Relaxed structures: BaIrGe

In BaIrGe, one Ge atom in 16 was replaced by Si or As. All runs used one cell of 48 atoms, in which the atoms and the lattice relaxed.

BaIrGe (P4/nmm), relaxed in PBEsol:
{"group": "P4/nmm", "origin": 2, "cell": {"a": 4.175, "c": 9.54}, "sites": [["Ba", "2c", 0.25, 0.25, 0.2922], ["Ge", "2c", 0.25, 0.25, 0.862], ["Ir", "2a", 0.25, 0.75, 0]]}

BaIrGe (P4/nmm), relaxed in HSE06:
{"group": "P4/nmm", "origin": 2, "cell": {"a": 4.192, "c": 9.96}, "sites": [["Ba", "2c", 0.25, 0.25, 0.7137], ["Ge", "2c", 0.25, 0.25, 0.1293], ["Ir", "2a", 0.25, 0.75, 0]]}

Si substituting for Ge in BaIrGe (P4/nmm), 1 in 16, relaxed in r2SCAN:
{"group": "I4mm", "cell": {"a": 11.863, "c": 20.072}, "sites": [["Ba", "2a", 0, 0, 0.0176], ["Ba", "2a", 0, 0, 0.5178], ["Ba", "4b", 0, 0.5, 0.0179], ["Ba", "8c", 0.2496, 0.2496, 0.0177], ["Ba", "8d", 0, 0.247, 0.2326], ["Ba", "8d", 0, 0.2504, 0.7316], ["Ge", "2a", 0, 0, 0.8095], ["Ge", "4b", 0, 0.5, 0.3096], ["Ge", "8c", 0.25, 0.25, 0.8101], ["Ge", "8d", 0, 0.25, 0.9392], ["Ge", "8d", 0, 0.2509, 0.4401], ["Ir", "8c", 0.1244, 0.1244, 0.3751], ["Ir", "8c", 0.1249, 0.1249, 0.8744], ["Ir", "16e", 0.1247, 0.3748, 0.3747], ["Si", "2a", 0, 0, 0.3191]]}

Si substituting for Ge in BaIrGe (P4/nmm), 1 in 16, relaxed in PBEsol:
{"group": "I4mm", "cell": {"a": 11.793, "c": 19.097}, "sites": [["Ba", "2a", 0, 0, 0.0208], ["Ba", "2a", 0, 0, 0.521], ["Ba", "4b", 0, 0.5, 0.0212], ["Ba", "8c", 0.2494, 0.2494, 0.0211], ["Ba", "8d", 0, 0.2466, 0.2293], ["Ba", "8d", 0, 0.2505, 0.7282], ["Ge", "2a", 0, 0, 0.8048], ["Ge", "4b", 0, 0.5, 0.3052], ["Ge", "8c", 0.2499, 0.2499, 0.8057], ["Ge", "8d", 0, 0.25, 0.9433], ["Ge", "8d", 0, 0.2509, 0.4447], ["Ir", "8c", 0.1248, 0.1248, 0.3753], ["Ir", "8c", 0.1248, 0.1248, 0.8742], ["Ir", "16e", 0.1246, 0.3748, 0.3747], ["Si", "2a", 0, 0, 0.3159]]}

Si substituting for Ge in BaIrGe (P4/nmm), 1 in 16, relaxed in HSE06:
{"group": "I4mm", "cell": {"a": 11.84, "c": 19.932}, "sites": [["Ba", "2a", 0, 0, 0.0181], ["Ba", "2a", 0, 0, 0.5181], ["Ba", "4b", 0, 0.5, 0.0183], ["Ba", "8c", 0.2495, 0.2495, 0.0181], ["Ba", "8d", 0, 0.2469, 0.2323], ["Ba", "8d", 0, 0.2504, 0.7311], ["Ge", "2a", 0, 0, 0.8093], ["Ge", "4b", 0, 0.5, 0.3095], ["Ge", "8c", 0.2499, 0.2499, 0.8101], ["Ge", "8d", 0, 0.25, 0.9392], ["Ge", "8d", 0, 0.251, 0.4402], ["Ir", "8c", 0.1244, 0.1244, 0.3751], ["Ir", "8c", 0.1248, 0.1248, 0.8744], ["Ir", "16e", 0.1247, 0.3748, 0.3747], ["Si", "2a", 0, 0, 0.3193]]}

As substituting for Ge in BaIrGe (P4/nmm), 1 in 16, relaxed in r2SCAN:
{"group": "I4mm", "cell": {"a": 11.855, "c": 20.063}, "sites": [["As", "2a", 0, 0, 0.31], ["Ba", "2a", 0, 0, 0.018], ["Ba", "2a", 0, 0, 0.5188], ["Ba", "4b", 0, 0.5, 0.0184], ["Ba", "8c", 0.2498, 0.2498, 0.0186], ["Ba", "8d", 0, 0.2499, 0.7318], ["Ba", "8d", 0, 0.25, 0.2318], ["Ge", "2a", 0, 0, 0.8104], ["Ge", "4b", 0, 0.5, 0.3105], ["Ge", "8c", 0.2497, 0.2497, 0.8097], ["Ge", "8d", 0, 0.2496, 0.44], ["Ge", "8d", 0, 0.2501, 0.94], ["Ir", "8c", 0.1245, 0.1245, 0.374], ["Ir", "8c", 0.1251, 0.1251, 0.8751], ["Ir", "16e", 0.1252, 0.3746, 0.3751]]}

As substituting for Ge in BaIrGe (P4/nmm), 1 in 16, relaxed in PBEsol:
{"group": "I4mm", "cell": {"a": 11.78, "c": 19.172}, "sites": [["As", "2a", 0, 0, 0.3062], ["Ba", "2a", 0, 0, 0.0206], ["Ba", "2a", 0, 0, 0.5219], ["Ba", "4b", 0, 0.5, 0.0213], ["Ba", "8c", 0.2498, 0.2498, 0.0215], ["Ba", "8d", 0, 0.2497, 0.2289], ["Ba", "8d", 0, 0.25, 0.7289], ["Ge", "2a", 0, 0, 0.8064], ["Ge", "4b", 0, 0.5, 0.3065], ["Ge", "8c", 0.2498, 0.2498, 0.8056], ["Ge", "8d", 0, 0.2495, 0.4442], ["Ge", "8d", 0, 0.2502, 0.944], ["Ir", "8c", 0.1245, 0.1245, 0.3741], ["Ir", "8c", 0.1252, 0.1252, 0.875], ["Ir", "16e", 0.1251, 0.3745, 0.3751]]}

As substituting for Ge in BaIrGe (P4/nmm), 1 in 16, relaxed in HSE06:
{"group": "I4mm", "cell": {"a": 11.831, "c": 19.924}, "sites": [["As", "2a", 0, 0, 0.3099], ["Ba", "2a", 0, 0, 0.0182], ["Ba", "2a", 0, 0, 0.5194], ["Ba", "4b", 0, 0.5, 0.0189], ["Ba", "8c", 0.2499, 0.2499, 0.0191], ["Ba", "8d", 0, 0.2497, 0.2314], ["Ba", "8d", 0, 0.2499, 0.7314], ["Ge", "2a", 0, 0, 0.8106], ["Ge", "4b", 0, 0.5, 0.3105], ["Ge", "8c", 0.2499, 0.2499, 0.8097], ["Ge", "8d", 0, 0.2495, 0.44], ["Ge", "8d", 0, 0.2502, 0.94], ["Ir", "8c", 0.1242, 0.1242, 0.3739], ["Ir", "8c", 0.1252, 0.1252, 0.8751], ["Ir", "16e", 0.1251, 0.3745, 0.3751]]}
